Trigonal Cs2LiV3F12 from first principles

The starting structure is Materials Project mp-1226312.

Method
VASP relaxed the atoms and the lattice in PBE+U, with PBE PAW potentials (Li_sv, F, V_pv, Cs_sv), a 520 eV cutoff, Gaussian smearing of 0.05 eV, U = 3.25 eV on V d and 4×4×4 k-points along the computed cell's own vectors. r2SCAN was run once at that geometry, with no U, from the same starting spins. The spins are collinear and spin–orbit coupling is left out, so no moment has an orbital part. An atom's moment is the part within a sphere round it, so the atoms' moments needn't add up to the cell's. In a test, such moments on V to Ni lay typically 0.2 to 0.4 μB from measured ordered moments. In a test, a search of spin orders like the one below ended with antiparallel spins for three in four known antiferromagnets, and with parallel ones for seven in eight ferromagnets.

Computing times, on virtual CPUs of a shared server
Method | k-points | Work | Runs | Total CPU time
PBE+U (VASP) | 4×4×4 | 1 cell of 18 atoms, relaxed | 3 | 97 min
r2SCAN (VASP) | 4×4×4 | 1 cell of 18 atoms, fixed geometry | 1 | 66 min
A total includes any relaxation, mostly from another method's geometry, and further runs for band edges, spin states, other properties or references, whose cells and meshes can differ.

The PBE+U formation energy is against the pure elements, each relaxed by the same method but with no U on V. It includes the fitted corrections of Wang et al. (2021) that the Materials Project uses: −0.462 eV for each F and −1.700 eV for each V. In a test on known compounds, such values lay typically 0.05 eV per atom from measured enthalpies, and over 0.18 in one case of ten. It doesn't show whether the crystal is stable against other compounds.

Results
Property | Method and value
Net spin moment of the 18-atom cell | PBE+U gives 6.00 μB, r2SCAN gives 6.00 μB
Formation energy | PBE+U gives −3.250 eV/atom
Volume | PBE+U gives 16.50 Å³ per atom

In PBE+U the state given has parallel spins, and a gap at the computed k-points. Its spins started with sizes of 3 μB on V. The crystal was first relaxed from a start with parallel spins, and one other pattern of signs was then tried at that geometry. The first state is the one given. The other had antiparallel spins that don't cancel, with a net moment of 2.00 μB for this cell, and lay 2 meV per atom of V above it. So small a difference leaves the true order open. The relaxation kept the symmetry of the atoms and their starting spins. Any distortions of under 0.02 Å were then averaged out.

Structure
The crystal is trigonal (R-3m). Its 18-atom cell in JSON:
{"lattice_angstrom": [[3.7687, 2.1759, 6.0353], [-3.7687, 2.1759, 6.0353], [0.0, -4.3517, 6.0353]], "species": ["Li", "F", "F", "F", "F", "F", "F", "F", "F", "F", "F", "F", "F", "V", "V", "V", "Cs", "Cs"], "fractional": [[0.0, 0.0, 0.0], [0.9291, 0.316, 0.316], [0.331, 0.9299, 0.9299], [0.316, 0.316, 0.9291], [0.9299, 0.9299, 0.331], [0.9299, 0.331, 0.9299], [0.316, 0.9291, 0.316], [0.0709, 0.684, 0.684], [0.669, 0.0701, 0.0701], [0.684, 0.684, 0.0709], [0.0701, 0.0701, 0.669], [0.0701, 0.669, 0.0701], [0.684, 0.0709, 0.684], [0.5, 0.0, 0.0], [0.0, 0.0, 0.5], [0.0, 0.5, 0.0], [0.3683, 0.3683, 0.3683], [0.6317, 0.6317, 0.6317]]}

Spin moments in μB, in the same order of atoms:
PBE+U: 0.00 0.00 0.00 0.00 0.00 0.00 0.00 0.00 0.00 0.00 0.00 0.00 0.00 1.90 1.90 1.90 0.00 0.00
r2SCAN: 0.00 0.00 0.00 0.00 0.00 0.00 0.00 0.00 0.00 0.00 0.00 0.00 0.00 1.89 1.89 1.89 0.00 0.00